Relaxed structures: Cu2InGaSe4

In Cu2InGaSe4, every Se atom was replaced by S or Te. Each began in the structure of Cu2InGaSe4, and the atoms and the lattice relaxed within its symmetry.

Cu2InGaSe4 (I-4), relaxed in PBE (VASP):
{"group": "I-4", "cell": {"a": 5.772, "c": 11.56}, "sites": [["Cu", "2a", 0, 0, 0], ["Cu", "2d", 0, 0.5, 0.75], ["Ga", "2b", 0, 0, 0.5], ["In", "2c", 0, 0.5, 0.25], ["Se", "8g", 0.2317, 0.7362, 0.8807]]}

Cu2InGaS4 (I-4), relaxed in PBE (VASP):
{"group": "I-4", "cell": {"a": 5.471, "c": 10.954}, "sites": [["Cu", "2a", 0, 0, 0], ["Cu", "2d", 0, 0.5, 0.75], ["Ga", "2b", 0, 0, 0.5], ["In", "2c", 0, 0.5, 0.25], ["S", "8g", 0.2347, 0.265, 0.6187]]}

Cu2InGaTe4 (I-4), relaxed in PBE (VASP):
{"group": "I-4", "cell": {"a": 6.194, "c": 12.418}, "sites": [["Cu", "2a", 0, 0, 0], ["Cu", "2d", 0, 0.5, 0.75], ["Ga", "2b", 0, 0, 0.5], ["In", "2c", 0, 0.5, 0.25], ["Te", "8g", 0.2262, 0.7382, 0.8798]]}

Cu2InGaS4 (I-4), held on the lattice of Cu2InGaSe4, relaxed in PBE (VASP):
{"group": "I-4", "cell": {"a": 5.772, "c": 11.56}, "sites": [["Cu", "2a", 0, 0, 0], ["Cu", "2d", 0, 0.5, 0.75], ["Ga", "2b", 0, 0, 0.5], ["In", "2c", 0, 0.5, 0.25], ["S", "8g", 0.235, 0.2578, 0.6192]]}
